Relaxed structures: LaAlO3

The crystal structure of LaAlO3 was changed from I4/mcm to P63/mmc or R-3c. The composition was held, and the atoms and the lattice relaxed within each structure's symmetry.

LaAlO3 (P63/mmc), unstable to distortion according to a learned potential, relaxed in PBE (VASP):
{"group": "P6_3/mmc", "cell": {"a": 3.741, "c": 11.363}, "sites": [["Al", "2c", "1/3", "2/3", 0.25], ["La", "2a", 0, 0, 0], ["O", "2b", 0, 0, 0.25], ["O", "4f", "1/3", "2/3", 0.0936]]}
